Crystal record: CsLuSeTe (R3m)

CsLuSeTe was derived from CsYSeTe (R3m) by replacing Y by Lu.

Structure relaxed by r2SCAN in the program VASP. Also run on that structure: the hybrid HSE06 (VASP). Relaxed separately: PBEsol (VASP).

Computing times, on virtual CPUs of a shared Intel Xeon server
Method | k-points | One run
r2SCAN (VASP) | 8×8×8 | not given
PBEsol (VASP) | 8×8×8 | not given
rSCAN (GPAW) | 8×8×8 | 21 min on 2 CPUs
MVS (VASP) | 8×8×8 | not given
DD-PBE0 (VASP) | 5×5×5 | not given
HSE06 (VASP) | 5×5×5 | not given
One run is the wall time to compute the 4-atom cell from scratch, at fixed geometry with those k-points, plus any analysis of its bands, orbitals and charges, which differs between methods. One run of DD-PBE0 (VASP) leaves out the run for its permittivity.

Spin-orbit coupling is left out of the properties listed below, though the crystal holds Te. For the thermal conductivity, force constants were fitted to randomly displaced supercells, with k-meshes of their own, for the phonons' Boltzmann equation with three-phonon, four-phonon and isotope scattering. The crystal is perfect, ordered and at its 0 K volume, and conduction and scattering by electrons are left out. With r2SCAN or PBEsol, half of about 90 measured crystals came within a fifth and nine in ten within a factor of 2, not counting the softest and most anharmonic, for which no value is given. Where no program gave Born charges under r2SCAN, PBEsol's were used, which in eleven tests changed a value by up to 4%. A random alloy can conduct several times less than an ordered one, and tens of times less if its masses differ widely. A learned potential lacks long-range dipole forces, and is typically 10 to 25% from DFT.

Trigonal, R3m (No. 160, hexagonal axes), with a = 4.295 Å, c = 26.207 Å
Se 3a (0, 0, 0.7710)
Lu 3a (0, 0, 0.1601)
Te 3a (0, 0, 0.5603)
Cs 3a (0, 0, 0.0006)

Band gap (eV): r2SCAN gives 1.83, HSE06 gives 2.22, PBEsol gives 1.27
Formation energy (eV/atom): r2SCAN gives −1.733, PBEsol gives −1.468
Volume per atom (Å³): r2SCAN gives 34.89, PBEsol gives 33.36
Mean lattice thermal conductivity at 300 K (W/(m K)): r2SCAN gives 1.79, PBEsol gives 1.75
Bulk modulus (GPa): PBEsol gives 34

In r2SCAN the gap is indirect; the valence edge is mainly Te p and Se p; the conduction edge is mainly Lu d.

At 0 K, r2SCAN finds no imaginary vibration at the zone centre.